Crystal record: Ti5Si2N3 (Immm)

This crystal was built from Ti5C2N3 (Immm; itself made from TiN by substitution) by replacing C by Si.

How was it computed?
The DFT code relaxed the cell in PBEsol, with the DFT code's soft PAW datasets, plane waves to 420 eV, Gaussian smearing of 0.1 eV. A copy was also relaxed with the hybrid HSE06, the machine-learned potential PET-MAD-S 1.6 and r2SCAN.

Computing times, on virtual CPUs of a shared AMD EPYC server
Method | k-points | One run
PBEsol | 11×11×11 | 89 s on 1 CPU
r2SCAN | 11×11×11 | 78 s on 1 CPU
HSE06 | 10×10×10 | 45 s on 16 CPUs
PET-MAD-S 1.6 | n/a | under 1 s on 1 CPU
One run is the wall time to compute the 10-atom cell from scratch, at fixed geometry with those k-points, plus any analysis of its bands, orbitals and charges, which differs between methods.

An atom moved by 0.8 Å as the cell relaxed, so its bonds may not be those that it was built with. The cell's proportions changed by 22% as it relaxed. A machine-learned potential finds that this structure, once disturbed, distorts and gains at least 104 meV per atom. HSE06 tends to make a metal's bands too wide and its moments too large, so a GGA is often nearer to measurement. The density of states is a broadened average over interpolated bands, and can be 20% or more from the value at the Fermi level itself.

Where are the atoms?
The crystal is orthorhombic (Immm). Its primitive cell in fractional coordinates:
a, b, c = 2.933, 4.5, 9.37 Å; α, β, γ = 103.89°, 99.01°, 90°
Si 0.7798 0.2798 0.5596
Si 0.2202 0.7202 0.4404
N 0.5814 0.0814 0.1629
N 0 0.5 0
N 0.4186 0.9186 0.8371
Ti 0.58 0.58 0.1601
Ti 0 0 0
Ti 0.42 0.42 0.8399
Ti 0.8461 0.8461 0.6922
Ti 0.1539 0.1539 0.3078

What is known of its stability?
At 0 K, PBEsol finds it unstable, with imaginary vibration at the zone centre (down to 189i cm⁻¹).

What does the calculation predict?
Property | PBEsol | HSE06 | PET-MAD-S 1.6 | r2SCAN
Formation energy (eV/atom) | −1.258 | −1.170 | −1.283 | −1.218
Volume per atom (Å³) | 11.85 | 12.02 | 12.08 | 12.15
Density of states within 0.4 eV of E_F (states/eV per atom) | 0.65 | 0.46 | n/a | 0.61

It has no band gap in PBEsol, and the states at the Fermi level are mainly Ti d. It has none in HSE06 either.